Relaxed structures: LiPt7

In LiPt7, one Pt atom in 28 (next to 2 Li and 10 Pt) was replaced by Ni or Cu. All runs used one cell of 32 atoms, in which the atoms and the lattice relaxed.

Ni substituting for Pt (next to 2 Li and 10 Pt) in LiPt7 (Fm-3m), 1 in 28, relaxed in PBEsol (VASP):
{"group": "Cmmm", "cell": {"a": 10.921, "b": 10.947, "c": 7.712}, "sites": [["Li", "4h", 0.2488, 0, 0.5], ["Li", "4i", 0, 0.2504, 0], ["Ni", "2a", 0, 0, 0], ["Pt", "2b", 0, 0.5, 0], ["Pt", "2c", 0, 0.5, 0.5], ["Pt", "2d", 0, 0, 0.5], ["Pt", "4e", 0.25, 0.25, 0], ["Pt", "4f", 0.25, 0.25, 0.5], ["Pt", "4g", 0.2464, 0, 0], ["Pt", "4j", 0, 0.2494, 0.5], ["Pt", "16r", 0.1229, 0.1241, 0.2463], ["Pt", "16r", 0.1258, 0.3752, 0.2498]]}

Cu substituting for Pt (next to 2 Li and 10 Pt) in LiPt7 (Fm-3m), 1 in 28, relaxed in PBEsol (VASP):
{"group": "Cmmm", "cell": {"a": 10.932, "b": 10.942, "c": 7.729}, "sites": [["Cu", "2a", 0, 0, 0], ["Li", "4h", 0.2494, 0, 0.5], ["Li", "4i", 0, 0.2507, 0], ["Pt", "2b", 0, 0.5, 0], ["Pt", "2c", 0, 0.5, 0.5], ["Pt", "2d", 0, 0, 0.5], ["Pt", "4e", 0.25, 0.25, 0], ["Pt", "4f", 0.25, 0.25, 0.5], ["Pt", "4g", 0.2464, 0, 0], ["Pt", "4j", 0, 0.2498, 0.5], ["Pt", "16r", 0.1233, 0.1242, 0.2479], ["Pt", "16r", 0.1258, 0.3751, 0.2496]]}
